Relaxed structures: SnCu

Hydrostatic pressure was applied to SnCu. The atoms and the lattice relaxed at each pressure.

SnCu (P63/mmc), relaxed in PBEsol (VASP):
{"group": "P6_3/mmc", "cell": {"a": 4.119, "c": 4.987}, "sites": [["Cu", "2a", 0, 0, 0], ["Sn", "2c", "1/3", "2/3", 0.25]]}

SnCu (P63/mmc), at 3 GPa, relaxed in PBEsol (VASP):
{"group": "P6_3/mmc", "cell": {"a": 4.077, "c": 4.937}, "sites": [["Cu", "2a", 0, 0, 0], ["Sn", "2c", "1/3", "2/3", 0.25]]}

SnCu (P63/mmc), at 3 GPa, relaxed in PBE (GPAW):
{"group": "P6_3/mmc", "cell": {"a": 4.141, "c": 5.028}, "sites": [["Cu", "2a", 0, 0, 0], ["Sn", "2c", "1/3", "2/3", 0.25]]}

SnCu (P63/mmc), at 6 GPa, relaxed in PBEsol (VASP):
{"group": "P6_3/mmc", "cell": {"a": 4.04, "c": 4.895}, "sites": [["Cu", "2a", 0, 0, 0], ["Sn", "2c", "1/3", "2/3", 0.25]]}

SnCu (P63/mmc), at 6 GPa, relaxed in PBE (GPAW):
{"group": "P6_3/mmc", "cell": {"a": 4.098, "c": 4.979}, "sites": [["Cu", "2a", 0, 0, 0], ["Sn", "2c", "1/3", "2/3", 0.25]]}

SnCu (P63/mmc), at 9 GPa, relaxed in PBEsol (VASP):
{"group": "P6_3/mmc", "cell": {"a": 4.008, "c": 4.861}, "sites": [["Cu", "2a", 0, 0, 0], ["Sn", "2c", "1/3", "2/3", 0.25]]}

SnCu (P63/mmc), at 9 GPa, relaxed in PBE (GPAW):
{"group": "P6_3/mmc", "cell": {"a": 4.061, "c": 4.938}, "sites": [["Cu", "2a", 0, 0, 0], ["Sn", "2c", "1/3", "2/3", 0.25]]}

SnCu (P63/mmc), at 9 GPa, relaxed in r2SCAN+D3(BJ) (VASP):
{"group": "P6_3/mmc", "cell": {"a": 4.005, "c": 4.867}, "sites": [["Cu", "2a", 0, 0, 0], ["Sn", "2c", "1/3", "2/3", 0.25]]}
